Trigonal BaSr3F8 from first principles

The starting structure is that of SrF2 (Fm-3m), with 1/4 of the Sr replaced by Ba in one ordered arrangement.

The geometry is from PBEsol (VASP, 520 eV cutoff) under symmetry constraints. Values from the machine-learned potential PET-MAD-S 1.6+D3(BJ) follow a separate relaxation.

Computing times, on virtual CPUs of a shared server
Method | k-points | One run
PBEsol (VASP) | 7×7×7 | 3.4 min on 4 CPUs
PET-MAD-S 1.6+D3(BJ) | n/a | under 1 s on 1 CPU
One run is the wall time to compute the 12-atom cell from scratch, at fixed geometry with those k-points, plus any analysis of its bands, orbitals and charges, which differs between methods.

The crystal is trigonal (R-3m). Its primitive cell in POSCAR format:
BaSr3F8
1.0
-2.0777 -3.5987 0
4.1555 0 0
0 2.3992 13.5582
F Sr Ba
8 3 1
Direct
0.8782 0.9391 0.8173
0.6274 0.3137 0.9412
0.3829 0.1915 0.5744
0.133 0.5665 0.6995
0.867 0.4335 0.3005
0.6171 0.8085 0.4256
0.3726 0.6863 0.0588
0.1218 0.0609 0.1827
0 0 0
0.5057 0.2529 0.7586
0.4943 0.7471 0.2414
0 0.5 0.5

Ba has 8 F at 2.60 to 2.70 Å; Sr has 8 F at 2.48 to 2.53 Å.

At 0 K, PET-MAD-S 1.6+D3(BJ) finds no imaginary vibration in a supercell of 48 atoms.

Property | PBEsol | PET-MAD-S 1.6+D3(BJ)
Band gap (eV) | 6.71 | n/a
Formation energy (eV/atom) | −3.929 | −4.288
Volume per atom (Å³) | 16.90 | 16.93
Bulk modulus (GPa) | n/a | 71
Harmonic-mean electron mass (m_e) | 0.500 | n/a

In PBEsol the gap is indirect; the valence edge is mainly F p; the conduction edge is mainly Sr s and Ba s.